Computed properties of Ti5PtZn2 (I4/mmm)

The starting structure is a calculated one from the Alexandria database (agm005961196).

The geometry is from PBEsol (our DFT code, 420 eV cutoff) under symmetry constraints. Single-point runs followed with the hybrid HSE06 (our DFT code) and the hybrid HISS (our DFT code). Values from the machine-learned potential MACE-MPA-0 follow a separate relaxation.

Computing times, on virtual CPUs of a shared AMD EPYC server
Method | k-points | One run
PBEsol (our DFT code) | 10×10×4 | 42 s on 1 CPU
r2SCAN (VASP) | 10×10×4 | not given
TM (VASP) | 10×10×4 | not given
HSE06 (our DFT code) | 10×10×4 | 81 s on 8 CPUs
HISS (our DFT code) | 10×10×4 | 3.5 min on 8 CPUs
MACE-MPA-0 | n/a | under 1 s on 1 CPU
One run is the wall time to compute the 8-atom cell from scratch, at fixed geometry with those k-points, plus any analysis of its bands, orbitals and charges, which differs between methods.

HSE06 tends to make a metal's bands too wide and its moments too large, so a GGA is often nearer to measurement. HISS tends to make a metal's bands too wide and its moments too large, so a GGA is often nearer to measurement. HISS is a doubly range-separated hybrid on PBE, with exact exchange only at middle range. The density of states is a broadened average over interpolated bands, and can be 20% or more from the value at the Fermi level itself.

Property | Method and value
Formation energy (eV/atom) | PBEsol gives −0.349, MACE-MPA-0 gives −0.339
Volume per atom (Å³) | PBEsol gives 15.22, MACE-MPA-0 gives 15.91
Bulk modulus (GPa) | MACE-MPA-0 gives 126
Density of states at E_F (states/eV per atom) | PBEsol gives 1.13, HSE06 gives 0.87, HISS gives 0.85
Highest phonon at Γ (cm⁻¹) | PBEsol gives 307, MACE-MPA-0 gives 251

It has no band gap in PBEsol, and the states at the Fermi level are mainly Ti d. It has none in HSE06 or HISS either.

At 0 K, PBEsol finds almost no stiffness against one strain.

The crystal is tetragonal, I4/mmm (No. 139), with a = 3.812 Å, c = 16.758 Å. Its sites are Ti 2a (0, 0, 0), 8g (0, 1/2, 0.1292); Zn 4e (0, 0, 0.2516); Pt 2b (0, 0, 1/2).